Relaxed structures: VTaNbC3

In VTaNbC3, one V atom in 4 was replaced by Mo or Hf. All runs used one cell of 24 atoms, in which the atoms and the lattice relaxed.

VTaNbC3 (P3m1), relaxed in r2SCAN (VASP):
{"group": "P3m1", "cell": {"a": 3.107, "c": 7.529}, "sites": [["C", "1a", 0, 0, 0.5023], ["C", "1b", "1/3", "2/3", 0.1526], ["C", "1c", "2/3", "1/3", 0.8443], ["Nb", "1c", "2/3", "1/3", 0.3236], ["Ta", "1b", "1/3", "2/3", 0.6755], ["V", "1a", 0, 0, 0.0016]]}

Mo substituting for V in VTaNbC3 (P3m1), 1 in 4, relaxed in r2SCAN (VASP):
{"group": "P3m1", "cell": {"a": 6.237, "c": 7.563}, "sites": [["C", "1a", 0, 0, 0.4991], ["C", "1b", "1/3", "2/3", 0.1551], ["C", "1c", "2/3", "1/3", 0.8433], ["C", "3d", 0.0024, 0.5012, 0.4972], ["C", "3d", 0.1692, 0.3384, 0.8451], ["C", "3d", 0.3392, 0.1696, 0.1595], ["Mo", "1a", 0, 0, 0.991], ["Nb", "1b", "1/3", "2/3", 0.6796], ["Nb", "3d", 0.3369, 0.1684, 0.6739], ["Ta", "1c", "2/3", "1/3", 0.3302], ["Ta", "3d", 0.1668, 0.3336, 0.3239], ["V", "3d", 0.5102, 0.0204, 0.001]]}

Mo substituting for V in VTaNbC3 (P3m1), 1 in 4, relaxed in PBEsol (VASP):
{"group": "P3m1", "cell": {"a": 6.194, "c": 7.511}, "sites": [["C", "1a", 0, 0, 0.4998], ["C", "1b", "1/3", "2/3", 0.1522], ["C", "1c", "2/3", "1/3", 0.8441], ["C", "3d", 0.0022, 0.5011, 0.4979], ["C", "3d", 0.1695, 0.3389, 0.8459], ["C", "3d", 0.3389, 0.1694, 0.1581], ["Mo", "1a", 0, 0, 0.9941], ["Nb", "1b", "1/3", "2/3", 0.6778], ["Nb", "3d", 0.3365, 0.1683, 0.674], ["Ta", "1c", "2/3", "1/3", 0.3293], ["Ta", "3d", 0.1668, 0.3337, 0.3245], ["V", "3d", 0.509, 0.0179, 0.0004]]}

Hf substituting for V in VTaNbC3 (P3m1), 1 in 4, relaxed in r2SCAN (VASP):
{"group": "P3m1", "cell": {"a": 6.266, "c": 7.62}, "sites": [["C", "1a", 0, 0, 0.4965], ["C", "1b", "1/3", "2/3", 0.1598], ["C", "1c", "2/3", "1/3", 0.8459], ["C", "3d", 0.1713, 0.3426, 0.8397], ["C", "3d", 0.3412, 0.1706, 0.1628], ["C", "3d", 0.5007, 0.0014, 0.4982], ["Hf", "1a", 0, 0, 0.0008], ["Nb", "1b", "1/3", "2/3", 0.6721], ["Nb", "3d", 0.3354, 0.1677, 0.673], ["Ta", "1c", "2/3", "1/3", 0.3246], ["Ta", "3d", 0.1688, 0.3376, 0.3292], ["V", "3d", 0.0168, 0.5084, 0.9971]]}

Hf substituting for V in VTaNbC3 (P3m1), 1 in 4, relaxed in PBEsol (VASP):
{"group": "P3m1", "cell": {"a": 6.221, "c": 7.57}, "sites": [["C", "1a", 0, 0, 0.4974], ["C", "1b", "1/3", "2/3", 0.158], ["C", "1c", "2/3", "1/3", 0.8474], ["C", "3d", 0.1717, 0.3434, 0.8399], ["C", "3d", 0.3426, 0.1713, 0.1611], ["C", "3d", 0.5006, 0.0012, 0.4989], ["Hf", "1a", 0, 0, 0.0003], ["Nb", "1b", "1/3", "2/3", 0.6705], ["Nb", "3d", 0.3352, 0.1676, 0.6728], ["Ta", "1c", "2/3", "1/3", 0.3273], ["Ta", "3d", 0.1684, 0.3369, 0.3287], ["V", "3d", 0.0132, 0.5066, 0.9982]]}
